Relaxed structures: HfSnSe2Te2

In a sheet of HfSnSe2Te2, every Sn atom was replaced by Ti, V, Zr or Pb. Each began in the structure of HfSnSe2Te2, and the atoms and the in-plane lattice relaxed within its symmetry.

A sheet of HfPbSe2Te2, unstable to distortion according to a learned potential, relaxed in PBE (GPAW):
6
Lattice="7.3455 0 0 0 3.8274 0 0 0 16.4901" pbc="T T F"
Se 2.247 0 6.52
Se 6.088 1.914 6.535
Hf 0.001 0 7.787
Pb 3.573 1.914 8.215
Te 0.876 1.914 9.93
Te 5.579 0 10.142

A sheet of HfPbSe2Te2, held on the lattice of HfSnSe2Te2, relaxed in PBE (GPAW):
6
Lattice="7.0187 0 0 0 3.8705 0 0 0 16.3783" pbc="T T F"
Se 2.182 0 6.438
Se 5.842 1.935 6.443
Hf 7.006 0 7.757
Pb 3.44 1.935 8.163
Te 0.853 1.935 9.895
Te 5.243 0 10.118
